Relaxed structures: LuScS2BrCl

In LuScS2BrCl, every S atom was replaced by O, Se or Te. Each began in the structure of LuScS2BrCl, and the atoms and the lattice relaxed within its symmetry.

LuScS2BrCl (Pmm2), relaxed in LDA (VASP):
{"group": "Pmm2", "cell": {"a": 3.728, "b": 5.109, "c": 7.518}, "sites": [["Br", "1c", 0.5, 0, 0.7301], ["Cl", "1b", 0, 0.5, 0.4836], ["Lu", "1a", 0, 0, 0.9891], ["S", "1b", 0, 0.5, 0.0326], ["S", "1c", 0.5, 0, 0.2346], ["Sc", "1d", 0.5, 0.5, 0.2655]]}

LuScS2BrCl (Pmm2), relaxed in HSE06+D3 (VASP):
{"group": "Pmm2", "cell": {"a": 3.818, "b": 5.184, "c": 8.046}, "sites": [["Br", "1c", 0.5, 0, 0.747], ["Cl", "1b", 0, 0.5, 0.4671], ["Lu", "1a", 0, 0, 0.9917], ["S", "1b", 0, 0.5, 0.0437], ["S", "1c", 0.5, 0, 0.2238], ["Sc", "1d", 0.5, 0.5, 0.2621]]}

LuScS2BrCl (Pmm2), relaxed in vdW-DF (SIESTA):
{"group": "Pmm2", "cell": {"a": 3.871, "b": 5.261, "c": 7.895}, "sites": [["Br", "1c", 0.5, 0, 0.7353], ["Cl", "1b", 0, 0.5, 0.4783], ["Lu", "1a", 0, 0, 0.9886], ["S", "1b", 0, 0.5, 0.0395], ["S", "1c", 0.5, 0, 0.2281], ["Sc", "1d", 0.5, 0.5, 0.2658]]}

LuScO2BrCl (Pmm2), relaxed in rVV10 (our DFT code):
{"group": "Pmm2", "cell": {"a": 3.629, "b": 4.053, "c": 8.459}, "sites": [["Br", "1c", 0.5, 0, 0.7619], ["Cl", "1b", 0, 0.5, 0.4555], ["Lu", "1a", 0, 0, 0.008], ["O", "1b", 0, 0.5, 0.0996], ["O", "1c", 0.5, 0, 0.1676], ["Sc", "1d", 0.5, 0.5, 0.243]]}

LuScO2BrCl (Pmm2), relaxed in HSE06+D3 (VASP):
{"group": "Pmm2", "cell": {"a": 3.599, "b": 4.033, "c": 8.778}, "sites": [["Br", "1c", 0.5, 0, 0.7777], ["Cl", "1b", 0, 0.5, 0.4409], ["Lu", "1a", 0, 0, 0.0133], ["O", "1b", 0, 0.5, 0.1014], ["O", "1c", 0.5, 0, 0.1649], ["Sc", "1d", 0.5, 0.5, 0.2373]]}

LuScSe2BrCl (Pmm2), relaxed in rVV10 (our DFT code):
{"group": "Pmm2", "cell": {"a": 3.899, "b": 5.5, "c": 7.701}, "sites": [["Br", "1c", 0.5, 0, 0.729], ["Cl", "1b", 0, 0.5, 0.4845], ["Lu", "1a", 0, 0, 0.9835], ["Sc", "1d", 0.5, 0.5, 0.2719], ["Se", "1b", 0, 0.5, 0.0194], ["Se", "1c", 0.5, 0, 0.2472]]}

LuScSe2BrCl (Pmm2), relaxed in LDA (VASP):
{"group": "Pmm2", "cell": {"a": 3.788, "b": 5.362, "c": 7.541}, "sites": [["Br", "1c", 0.5, 0, 0.7321], ["Cl", "1b", 0, 0.5, 0.4817], ["Lu", "1a", 0, 0, 0.9868], ["Sc", "1d", 0.5, 0.5, 0.2684], ["Se", "1b", 0, 0.5, 0.016], ["Se", "1c", 0.5, 0, 0.2505]]}

LuScSe2BrCl (Pmm2), relaxed in HSE06+D3 (VASP):
{"group": "Pmm2", "cell": {"a": 3.882, "b": 5.457, "c": 7.978}, "sites": [["Br", "1c", 0.5, 0, 0.7444], ["Cl", "1b", 0, 0.5, 0.4693], ["Lu", "1a", 0, 0, 0.9878], ["Sc", "1d", 0.5, 0.5, 0.2668], ["Se", "1b", 0, 0.5, 0.0279], ["Se", "1c", 0.5, 0, 0.2394]]}

LuScSe2BrCl (Pmm2), relaxed in vdW-DF (SIESTA):
{"group": "Pmm2", "cell": {"a": 3.939, "b": 5.551, "c": 7.896}, "sites": [["Br", "1c", 0.5, 0, 0.7346], ["Cl", "1b", 0, 0.5, 0.4793], ["Lu", "1a", 0, 0, 0.9843], ["Sc", "1d", 0.5, 0.5, 0.2707], ["Se", "1b", 0, 0.5, 0.0239], ["Se", "1c", 0.5, 0, 0.2426]]}

LuScTe2BrCl (Pmm2), relaxed in r2SCAN+D3(BJ) (our DFT code):
{"group": "Pmm2", "cell": {"a": 3.992, "b": 5.885, "c": 7.927}, "sites": [["Br", "1c", 0.5, 0, 0.7445], ["Cl", "1b", 0, 0.5, 0.4714], ["Lu", "1a", 0, 0, 0.9812], ["Sc", "1d", 0.5, 0.5, 0.2742], ["Te", "1b", 0, 0.5, 0.0019], ["Te", "1c", 0.5, 0, 0.2623]]}

LuScTe2BrCl (Pmm2), relaxed in rVV10 (our DFT code):
{"group": "Pmm2", "cell": {"a": 4.027, "b": 5.946, "c": 7.902}, "sites": [["Br", "1c", 0.5, 0, 0.7377], ["Cl", "1b", 0, 0.5, 0.4767], ["Lu", "1a", 0, 0, 0.9787], ["Sc", "1d", 0.5, 0.5, 0.2774], ["Te", "1b", 0, 0.5, 0], ["Te", "1c", 0.5, 0, 0.265]]}

LuScSe2BrCl (Pmm2), held on the lattice of LuScS2BrCl, relaxed in r2SCAN+D3(BJ) (our DFT code):
{"group": "Pmm2", "cell": {"a": 3.798, "b": 5.175, "c": 7.741}, "sites": [["Br", "1c", 0.5, 0, 0.7266], ["Cl", "1b", 0, 0.5, 0.4882], ["Lu", "1a", 0, 0, 0.9763], ["Sc", "1d", 0.5, 0.5, 0.2771], ["Se", "1b", 0, 0.5, 0.0267], ["Se", "1c", 0.5, 0, 0.2406]]}

LuScSe2BrCl (Pmm2), held on the lattice of LuScS2BrCl, relaxed in rVV10 (our DFT code):
{"group": "Pmm2", "cell": {"a": 3.836, "b": 5.219, "c": 7.692}, "sites": [["Br", "1c", 0.5, 0, 0.7187], ["Cl", "1b", 0, 0.5, 0.4946], ["Lu", "1a", 0, 0, 0.9728], ["Sc", "1d", 0.5, 0.5, 0.2807], ["Se", "1b", 0, 0.5, 0.0251], ["Se", "1c", 0.5, 0, 0.2436]]}

LuScSe2BrCl (Pmm2), held on the lattice of LuScS2BrCl, relaxed in HSE06+D3 (VASP):
{"group": "Pmm2", "cell": {"a": 3.819, "b": 5.186, "c": 8.041}, "sites": [["Br", "1c", 0.5, 0, 0.7347], ["Cl", "1b", 0, 0.5, 0.4786], ["Lu", "1a", 0, 0, 0.9767], ["Sc", "1d", 0.5, 0.5, 0.276], ["Se", "1b", 0, 0.5, 0.0364], ["Se", "1c", 0.5, 0, 0.2331]]}
